Relaxed structures: NiCo2Se4

Films of NiCo2Se4 with (001) faces were cut to different thicknesses. Each has the bulk's composition, and bare surfaces. The in-plane lattice was held at the bulk's, and all atoms relaxed.

The (001) surface of NiCo2Se4 (C2/m), 5.3 Å film, relaxed in r2SCAN (VASP):
7
Lattice="6.3073 0.0625 0 -1.0248 3.3844 0 0 0 17.8463" pbc="T T F"
Se 3.864 1.17 6.772
Se 0.948 2.134 8.093
Co 5.179 1.568 8.469
Ni 2.969 0.899 8.923
Co 0.758 0.229 9.377
Se 3.965 3.048 9.753
Se 2.074 0.628 11.075

The (001) surface of NiCo2Se4 (C2/m), 5.3 Å film, relaxed in PBEsol (VASP):
7
Lattice="6.1228 -0.0001 0 -1.0286 3.3968 0 0 0 17.8463" pbc="T T F"
Se 3.656 1.107 6.72
Se 0.957 2.144 8.149
Co 5.028 1.523 8.367
Ni 2.873 0.87 8.923
Co 0.718 0.217 9.479
Se 3.761 2.993 9.698
Se 2.091 0.633 11.127

The (001) surface of NiCo2Se4 (C2/m), 10.5 Å film, relaxed in r2SCAN (VASP):
14
Lattice="6.3073 0.0625 0 -1.0248 3.3844 0 0 0 23.1106" pbc="T T F"
Se 3.355 1.016 6.573
Co 5.177 1.568 7.713
Se 0.865 2.109 8.712
Ni 2.944 0.892 8.893
Se 4.201 3.119 9.043
Co 0.795 0.241 10.403
Se 2.887 0.874 11.324
Se -0.288 1.76 11.787
Co 1.804 2.394 12.707
Se 3.68 2.962 14.067
Ni -0.346 1.743 14.217
Se 1.734 0.525 14.399
Co 3.729 1.129 15.398
Se 5.551 1.681 16.538

The (001) surface of NiCo2Se4 (C2/m), 10.5 Å film, relaxed in PBEsol (VASP):
14
Lattice="6.1228 -0.0001 0 -1.0286 3.3968 0 0 0 23.1106" pbc="T T F"
Se 3.114 0.943 6.629
Co 4.948 1.498 7.744
Se 0.791 2.094 8.733
Ni 2.793 0.846 8.945
Se 4.032 3.075 9.061
Co 0.772 0.234 10.446
Se 2.859 0.866 11.344
Se -0.363 1.744 11.767
Co 1.724 2.376 12.665
Se 3.559 2.932 14.049
Ni -0.296 1.764 14.166
Se 1.706 0.517 14.378
Co 3.672 1.112 15.366
Se 5.505 1.667 16.482

The (001) surface of NiCo2Se4 (C2/m), 15.8 Å film, relaxed in r2SCAN (VASP):
21
Lattice="6.3073 0.0625 0 -1.0248 3.3844 0 0 0 28.3749" pbc="T T F"
Se 3.421 1.036 6.535
Co 5.248 1.589 7.665
Se 0.934 2.13 8.666
Ni 3.021 0.915 8.86
Se 4.267 3.139 9.004
Co 0.864 0.262 10.346
Se 2.954 0.894 11.287
Se -0.199 1.787 11.739
Co 1.867 2.413 12.695
Se 3.776 2.991 14.075
Ni -0.37 1.735 14.187
Se 1.791 0.542 14.3
Co 3.7 1.12 15.68
Se 5.766 1.746 16.636
Se 2.613 2.639 17.088
Co 4.703 3.272 18.029
Se 1.3 0.394 19.371
Ni 2.547 2.619 19.514
Se 4.633 1.403 19.709
Co 0.319 1.944 20.71
Se 2.147 2.497 21.84

The (001) surface of NiCo2Se4 (C2/m), 15.8 Å film, relaxed in PBEsol (VASP):
21
Lattice="6.1228 -0.0001 0 -1.0286 3.3968 0 0 0 28.3749" pbc="T T F"
Se 3.11 0.942 6.625
Co 4.942 1.496 7.739
Se 0.785 2.092 8.728
Ni 2.799 0.848 8.951
Se 4.023 3.072 9.063
Co 0.777 0.235 10.413
Se 2.862 0.867 11.349
Se -0.307 1.761 11.764
Co 1.757 2.386 12.704
Se 3.631 2.954 14.076
Ni -0.376 1.74 14.187
Se 1.739 0.526 14.299
Co 3.613 1.094 15.67
Se -0.446 1.719 16.611
Se 2.508 2.613 17.026
Co 4.593 3.245 17.962
Se 1.347 0.408 19.312
Ni 2.571 2.633 19.424
Se 4.585 1.388 19.647
Co 0.428 1.984 20.635
Se 2.26 2.538 21.75
